Relaxed structures: Nb3TeI7

A uniaxial stress strained Nb3TeI7 along [11-20]. Positive strain is tensile. The atoms and the rest of the lattice relaxed, so that the only stress is the imposed one.

Nb3TeI7 (P3m1), relaxed in r2SCAN+D3(BJ) (VASP):
{"group": "P3m1", "cell": {"a": 7.667, "c": 6.947}, "sites": [["I", "1b", "1/3", "2/3", 0.7864], ["I", "3d", 0.3381, 0.1691, 0.7367], ["I", "3d", 0.5011, 0.0022, 0.223], ["Nb", "3d", 0.1321, 0.2641, 0], ["Te", "1a", 0, 0, 0.2969]]}

Nb3TeI7 (P3m1), relaxed in rev-vdW-DF2 (VASP):
{"group": "P3m1", "cell": {"a": 7.645, "c": 6.891}, "sites": [["I", "1b", "1/3", "2/3", 0.7857], ["I", "3d", 0.3391, 0.1696, 0.7335], ["I", "3d", 0.5015, 0.0029, 0.2247], ["Nb", "3d", 0.1326, 0.2652, 0.0001], ["Te", "1a", 0, 0, 0.3017]]}

Nb3TeI7 (P3m1), -1.6% uniaxial strain along [11-20], relaxed in r2SCAN+D3(BJ) (VASP):
{"group": "Cm", "cell": {"a": 13.331, "b": 7.544, "c": 6.968, "beta": 90.21}, "sites": [["I", "2a", 0.167, 0.5, 0.7865], ["I", "2a", 0.168, 0, 0.7353], ["I", "2a", 0.4998, 0, 0.2252], ["I", "4b", 0.2508, 0.2471, 0.2223], ["I", "4b", 0.4153, 0.2445, 0.7368], ["Nb", "2a", 0.3679, 0.5, 0.0004], ["Nb", "4b", 0.0659, 0.1989, 0.9999], ["Te", "2a", 0.4999, 0.5, 0.2969]]}

Nb3TeI7 (P3m1), -1.6% uniaxial strain along [11-20], relaxed in rev-vdW-DF2 (VASP):
{"group": "Cm", "cell": {"a": 13.295, "b": 7.523, "c": 6.913, "beta": 90.26}, "sites": [["I", "2a", 0.1671, 0.5, 0.7856], ["I", "2a", 0.1685, 0, 0.7323], ["I", "2a", 0.4994, 0, 0.2271], ["I", "4b", 0.251, 0.2465, 0.224], ["I", "4b", 0.4151, 0.2438, 0.7336], ["Nb", "2a", 0.3674, 0.5, 0.0003], ["Nb", "4b", 0.0661, 0.1996, 0.0001], ["Te", "2a", 0.4999, 0.5, 0.3017]]}

Nb3TeI7 (P3m1), -0.8% uniaxial strain along [11-20], relaxed in r2SCAN+D3(BJ) (VASP):
{"group": "Cm", "cell": {"a": 13.305, "b": 7.605, "c": 6.957, "beta": 90.1}, "sites": [["I", "2a", 0.1669, 0.5, 0.7865], ["I", "2a", 0.1685, 0, 0.736], ["I", "2a", 0.4993, 0, 0.2241], ["I", "4b", 0.2507, 0.2477, 0.2226], ["I", "4b", 0.4154, 0.2454, 0.7368], ["Nb", "2a", 0.3679, 0.5, 0.0002], ["Nb", "4b", 0.0659, 0.1985, 0], ["Te", "2a", 0.4999, 0.5, 0.2969]]}

Nb3TeI7 (P3m1), -0.8% uniaxial strain along [11-20], relaxed in rev-vdW-DF2 (VASP):
{"group": "Cm", "cell": {"a": 13.269, "b": 7.584, "c": 6.902, "beta": 90.14}, "sites": [["I", "2a", 0.1668, 0.5, 0.7856], ["I", "2a", 0.169, 0, 0.7329], ["I", "2a", 0.499, 0, 0.2259], ["I", "4b", 0.2509, 0.2471, 0.2243], ["I", "4b", 0.4151, 0.2447, 0.7336], ["Nb", "2a", 0.3674, 0.5, 0.0002], ["Nb", "4b", 0.0662, 0.1993, 0.0001], ["Te", "2a", 0.5, 0.5, 0.3017]]}

Nb3TeI7 (P3m1), +0.8% uniaxial strain along [11-20], relaxed in r2SCAN+D3(BJ) (VASP):
{"group": "Cm", "cell": {"a": 13.252, "b": 7.728, "c": 6.937, "beta": 90.09}, "sites": [["I", "2a", 0.0016, 0.5, 0.2218], ["I", "2a", 0.3304, 0.5, 0.7375], ["I", "2a", 0.3335, 0, 0.7864], ["I", "4b", 0.0845, 0.2525, 0.7366], ["I", "4b", 0.2496, 0.2509, 0.2233], ["Nb", "2a", 0.132, 0, 0.9999], ["Nb", "4b", 0.4339, 0.3023, 0.0001], ["Te", "2a", 0.4999, 0.5, 0.2969]]}

Nb3TeI7 (P3m1), +0.8% uniaxial strain along [11-20], relaxed in rev-vdW-DF2 (VASP):
{"group": "Cm", "cell": {"a": 13.215, "b": 7.706, "c": 6.881, "beta": 90.12}, "sites": [["I", "2a", 0.002, 0.5, 0.2235], ["I", "2a", 0.3299, 0.5, 0.7342], ["I", "2a", 0.3335, 0, 0.7857], ["I", "4b", 0.0847, 0.2533, 0.7334], ["I", "4b", 0.2494, 0.2514, 0.2251], ["Nb", "2a", 0.1326, 0, 0], ["Nb", "4b", 0.4336, 0.3014, 0.0001], ["Te", "2a", 0.4999, 0.5, 0.3017]]}

Nb3TeI7 (P3m1), +1.6% uniaxial strain along [11-20], relaxed in r2SCAN+D3(BJ) (VASP):
{"group": "Cm", "cell": {"a": 13.226, "b": 7.789, "c": 6.928, "beta": 90.18}, "sites": [["I", "2a", 0.0021, 0.5, 0.2205], ["I", "2a", 0.3299, 0.5, 0.7383], ["I", "2a", 0.3337, 0, 0.7863], ["I", "4b", 0.0844, 0.2514, 0.7365], ["I", "4b", 0.2497, 0.25, 0.2237], ["Nb", "2a", 0.132, 0, 0.9998], ["Nb", "4b", 0.4338, 0.3026, 0.0002], ["Te", "2a", 0.4998, 0.5, 0.2968]]}

Nb3TeI7 (P3m1), +1.6% uniaxial strain along [11-20], relaxed in rev-vdW-DF2 (VASP):
{"group": "Cm", "cell": {"a": 13.189, "b": 7.767, "c": 6.87, "beta": 90.22}, "sites": [["I", "2a", 0.0026, 0.5, 0.2223], ["I", "2a", 0.3293, 0.5, 0.7351], ["I", "2a", 0.3337, 0, 0.7856], ["I", "4b", 0.0846, 0.2521, 0.7332], ["I", "4b", 0.2496, 0.2505, 0.2256], ["Nb", "2a", 0.1326, 0, 0.9999], ["Nb", "4b", 0.4335, 0.3016, 0.0001], ["Te", "2a", 0.4997, 0.5, 0.3015]]}

Nb3TeI7 (P3m1), +1.6% uniaxial strain along [11-20], other dimensions held, relaxed in r2SCAN+D3(BJ) (VASP):
{"group": "Cm", "cell": {"a": 13.279, "b": 7.789, "c": 6.947, "beta": 90.0}, "sites": [["I", "2a", 0.0016, 0.5, 0.2201], ["I", "2a", 0.3306, 0.5, 0.7392], ["I", "2a", 0.3339, 0, 0.787], ["I", "4b", 0.0845, 0.2513, 0.7372], ["I", "4b", 0.2495, 0.2501, 0.2227], ["Nb", "2a", 0.1319, 0, 0.9998], ["Nb", "4b", 0.4339, 0.3027, 0.0002], ["Te", "2a", 0.4995, 0.5, 0.296]]}

Nb3TeI7 (P3m1), +1.6% uniaxial strain along [11-20], other dimensions held, relaxed in rev-vdW-DF2 (VASP):
{"group": "Cm", "cell": {"a": 13.242, "b": 7.767, "c": 6.891, "beta": 90.0}, "sites": [["I", "2a", 0.0019, 0.5, 0.2218], ["I", "2a", 0.3301, 0.5, 0.7361], ["I", "2a", 0.334, 0, 0.7865], ["I", "4b", 0.0848, 0.252, 0.7341], ["I", "4b", 0.2493, 0.2506, 0.2245], ["Nb", "2a", 0.1325, 0, 0.9999], ["Nb", "4b", 0.4336, 0.3017, 0.0002], ["Te", "2a", 0.4995, 0.5, 0.3006]]}
